Relaxed structures: Fe6PtPd

In Fe6PtPd, every Fe atom was replaced by Mn, Co or Ni. Each began in the structure of Fe6PtPd, and the atoms and the lattice relaxed within its symmetry.

Fe6PtPd (Cm), spin-polarized, relaxed in r2SCAN:
{"group": "Cm", "cell": {"a": 10.39, "b": 7.735, "c": 8.356, "beta": 110.95}, "sites": [["Fe", "2a", 0.0991, 0.5, 0.3343], ["Fe", "2a", 0.0996, 0, 0.3347], ["Fe", "2a", 0.2505, 0.5, 0.999], ["Fe", "2a", 0.2511, 0, 0.0003], ["Fe", "2a", 0.3999, 0.5, 0.6661], ["Fe", "2a", 0.3999, 0, 0.6659], ["Fe", "4b", 0.0632, 0.2499, 0.8238], ["Fe", "4b", 0.1808, 0.25, 0.1541], ["Fe", "4b", 0.2502, 0.2497, 0.4994], ["Fe", "4b", 0.3194, 0.2509, 0.8449], ["Fe", "4b", 0.4374, 0.2495, 0.1781], ["Fe", "4b", 0.4996, 0.2506, 0.4997], ["Pd", "2a", 0, 0.5, 0.0007], ["Pd", "2a", 0.0014, 0, 0.0015], ["Pd", "2a", 0.345, 0, 0.3337], ["Pt", "2a", 0.1528, 0.5, 0.6644], ["Pt", "2a", 0.1552, 0, 0.6667], ["Pt", "2a", 0.3444, 0.5, 0.3328]]}

Ni6PtPd (Cm), spin-polarized, relaxed in r2SCAN:
{"group": "Cm", "cell": {"a": 10.245, "b": 7.234, "c": 8.085, "beta": 108.48}, "sites": [["Ni", "2a", 0.0828, 0, 0.3337], ["Ni", "2a", 0.0836, 0.5, 0.3341], ["Ni", "2a", 0.25, 0, 0.9996], ["Ni", "2a", 0.2502, 0.5, 0], ["Ni", "2a", 0.4164, 0.5, 0.666], ["Ni", "2a", 0.4169, 0, 0.6666], ["Ni", "4b", 0.0834, 0.2496, 0.8334], ["Ni", "4b", 0.1666, 0.2505, 0.1667], ["Ni", "4b", 0.2499, 0.2508, 0.5], ["Ni", "4b", 0.3335, 0.2513, 0.8331], ["Ni", "4b", 0.4168, 0.2508, 0.1666], ["Ni", "4b", 0.4999, 0.2511, 0.5003], ["Pd", "2a", 0.0028, 0, 0.0011], ["Pd", "2a", 0.3343, 0, 0.3331], ["Pd", "2a", 0.4975, 0, 0.0003], ["Pt", "2a", 0.1659, 0.5, 0.6694], ["Pt", "2a", 0.1679, 0, 0.6653], ["Pt", "2a", 0.3314, 0.5, 0.3306]]}
